Relaxed structures: Y2Pd4In3

In Y2Pd4In3, every Pd atom was replaced by Ni, Ag or Pt. Each began in the structure of Y2Pd4In3, and the atoms and the lattice relaxed within its symmetry.

Y2Pd4In3 (P-3m1), unstable to distortion according to a learned potential, relaxed in PBEsol (GPAW):
{"group": "P-3m1", "cell": {"a": 4.72, "c": 8.957}, "sites": [["In", "1a", 0, 0, 0], ["In", "2d", "1/3", "2/3", 0.5855], ["Pd", "2c", 0, 0, 0.349], ["Pd", "2d", "1/3", "2/3", 0.9023], ["Y", "2d", "1/3", "2/3", 0.2181]]}

Y2Ag4In3 (P-3m1), unstable to distortion according to a learned potential, relaxed in PBEsol (GPAW):
{"group": "P-3m1", "cell": {"a": 4.868, "c": 9.139}, "sites": [["Ag", "2c", 0, 0, 0.3435], ["Ag", "2d", "1/3", "2/3", 0.8996], ["In", "1a", 0, 0, 0], ["In", "2d", "1/3", "2/3", 0.5799], ["Y", "2d", "1/3", "2/3", 0.2192]]}

Y2Pt4In3 (P-3m1), unstable to distortion according to a learned potential, relaxed in PBEsol (GPAW) (doubtful: it relaxed to a cell whose proportions differ from the given one's by over 8%):
{"group": "P-3m1", "cell": {"a": 4.706, "c": 9.139}, "sites": [["In", "1a", 0, 0, 0], ["In", "2d", "1/3", "2/3", 0.5923], ["Pt", "2c", 0, 0, 0.3537], ["Pt", "2d", "1/3", "2/3", 0.9113], ["Y", "2d", "1/3", "2/3", 0.2193]]}

Y2Ni4In3 (P-3m1), held on the lattice of Y2Pd4In3, relaxed in r2SCAN (VASP):
{"group": "P-3m1", "cell": {"a": 4.761, "c": 9.084}, "sites": [["In", "1a", 0, 0, 0], ["In", "2d", "1/3", "2/3", 0.598], ["Ni", "2c", 0, 0, 0.3743], ["Ni", "2d", "1/3", "2/3", 0.9183], ["Y", "2d", "1/3", "2/3", 0.2148]]}

Y2Ni4In3 (P-3m1), held on the lattice of Y2Pd4In3, relaxed in PBEsol (GPAW):
{"group": "P-3m1", "cell": {"a": 4.72, "c": 8.957}, "sites": [["In", "1a", 0, 0, 0], ["In", "2d", "1/3", "2/3", 0.5981], ["Ni", "2c", 0, 0, 0.3711], ["Ni", "2d", "1/3", "2/3", 0.9159], ["Y", "2d", "1/3", "2/3", 0.2152]]}
